Relaxed structures: ScN

In strained ScN, one N atom in 16 was replaced by C, O or Si. All runs used one cell of 32 atoms, in which the atoms and the lattice normal to the strained plane relaxed.

ScN (I4/mmm), under -1% of biaxial strain in the (001) plane, relaxed in PBEsol (VASP):
{"group": "I4/mmm", "cell": {"a": 3.126, "c": 4.499}, "sites": [["N", "2b", 0, 0, 0.5], ["Sc", "2a", 0, 0, 0]]}

C substituting for N in ScN (I4/mmm), under -1% of biaxial strain in the (001) plane, 1 in 16, relaxed in PBEsol (VASP):
{"group": "I4/mmm", "cell": {"a": 8.841, "c": 9.034}, "sites": [["C", "2b", 0, 0, 0.5], ["N", "2a", 0, 0, 0], ["N", "4c", 0, 0.5, 0], ["N", "8h", 0.2492, 0.2492, 0], ["N", "16n", 0, 0.251, 0.2489], ["Sc", "4d", 0, 0.5, 0.25], ["Sc", "4e", 0, 0, 0.2485], ["Sc", "8f", 0.25, 0.25, 0.25], ["Sc", "8i", 0, 0.2498, 0], ["Sc", "8j", 0, 0.252, 0.5]]}

O substituting for N in ScN (I4/mmm), under -1% of biaxial strain in the (001) plane, 1 in 16, relaxed in PBEsol (VASP):
{"group": "I4/mmm", "cell": {"a": 8.841, "c": 8.982}, "sites": [["N", "2a", 0, 0, 0], ["N", "4c", 0, 0.5, 0], ["N", "8h", 0.249, 0.249, 0.5], ["N", "16n", 0, 0.249, 0.2511], ["O", "2b", 0, 0, 0.5], ["Sc", "4d", 0, 0.5, 0.25], ["Sc", "4e", 0, 0, 0.2458], ["Sc", "8f", 0.25, 0.25, 0.25], ["Sc", "8i", 0, 0.2501, 0], ["Sc", "8j", 0, 0.2534, 0.5]]}

Si substituting for N in ScN (I4/mmm), under -1% of biaxial strain in the (001) plane, 1 in 16, relaxed in PBEsol (VASP):
{"group": "I4/mmm", "cell": {"a": 8.841, "c": 9.194}, "sites": [["N", "2a", 0, 0, 0], ["N", "4c", 0, 0.5, 0], ["N", "8h", 0.2484, 0.2484, 0], ["N", "16n", 0, 0.2522, 0.2468], ["Sc", "4d", 0, 0.5, 0.25], ["Sc", "4e", 0, 0, 0.2325], ["Sc", "8f", 0.25, 0.25, 0.25], ["Sc", "8i", 0, 0.2494, 0], ["Sc", "8j", 0, 0.2685, 0.5], ["Si", "2b", 0, 0, 0.5]]}
